Relaxed structures: SiO2

Films of SiO2 with (001) faces were cut to different thicknesses. Each has the bulk's composition, and bare surfaces. The in-plane lattice was held at the bulk's, and all atoms relaxed.

The (001) surface of SiO2 (P43212), 5.2 Å film, relaxed in LDA (VASP):
9
Lattice="4.9574 0 0 0 4.9574 0 0 0 17.3569" pbc="T T F"
O 3.945 0.919 6.905
O 0.63 3.711 7.45
Si 4.164 4.458 7.415
O 3.13 3.501 8.158
Si 1.623 3.334 8.678
O 1.457 1.827 9.199
Si 0.499 0.794 9.942
O 1.246 4.328 9.907
O 4.039 1.013 10.452

The (001) surface of SiO2 (P43212), 8.6 Å film, relaxed in LDA (VASP):
15
Lattice="4.9574 0 0 0 4.9574 0 0 0 20.7996" pbc="T T F"
O 3.624 0.877 6.703
Si 3.965 4.495 7.335
O 0.458 3.815 7.449
O 2.975 3.577 8.205
Si 1.438 3.39 8.664
O 1.234 1.865 9.134
O 1.114 4.338 9.943
Si 0.918 0.918 10.4
O 4.338 1.114 10.857
O 1.865 1.234 11.666
Si 3.39 1.438 12.136
O 3.577 2.975 12.594
O 3.815 0.458 13.351
Si 4.495 3.965 13.464
O 0.877 3.624 14.096

The (001) surface of SiO2 (P43212), 12.0 Å film, relaxed in LDA (VASP):
21
Lattice="4.9574 0 0 0 4.9574 0 0 0 24.2422" pbc="T T F"
O 3.72 0.863 6.685
Si 4.07 4.486 7.321
O 0.568 3.819 7.443
O 3.085 3.562 8.191
Si 1.548 3.39 8.657
O 1.332 1.868 9.129
O 1.241 4.342 9.935
Si 1.025 0.917 10.394
O 4.447 1.11 10.857
O 1.971 1.25 11.66
Si 3.503 1.454 12.121
O 3.707 2.986 12.583
O 3.847 0.51 13.386
Si 4.04 3.932 13.848
O 0.615 3.716 14.307
O 3.09 3.626 15.113
Si 1.567 3.409 15.586
O 1.396 1.873 16.051
O 1.138 4.389 16.799
Si 0.471 0.887 16.921
O 4.094 1.237 17.557

The (001) surface of SiO2 (P43212), 15.5 Å film, relaxed in LDA (VASP):
27
Lattice="4.9574 0 0 0 4.9574 0 0 0 27.6848" pbc="T T F"
O 3.631 0.897 6.682
Si 3.982 4.519 7.316
O 0.482 3.855 7.438
O 2.999 3.59 8.184
Si 1.462 3.422 8.65
O 1.239 1.9 9.121
O 1.161 4.374 9.929
Si 0.938 0.948 10.387
O 4.359 1.131 10.85
O 1.882 1.289 11.651
Si 3.415 1.479 12.114
O 3.632 3.009 12.578
O 3.746 0.53 13.378
Si 3.958 3.958 13.842
O 0.53 3.746 14.307
O 3.009 3.632 15.107
Si 1.479 3.415 15.571
O 1.289 1.882 16.034
O 1.131 4.359 16.834
Si 0.948 0.938 17.298
O 4.374 1.161 17.756
O 1.9 1.239 18.564
Si 3.422 1.462 19.035
O 3.59 2.999 19.501
O 3.855 0.482 20.247
Si 4.519 3.982 20.368
O 0.897 3.631 21.002
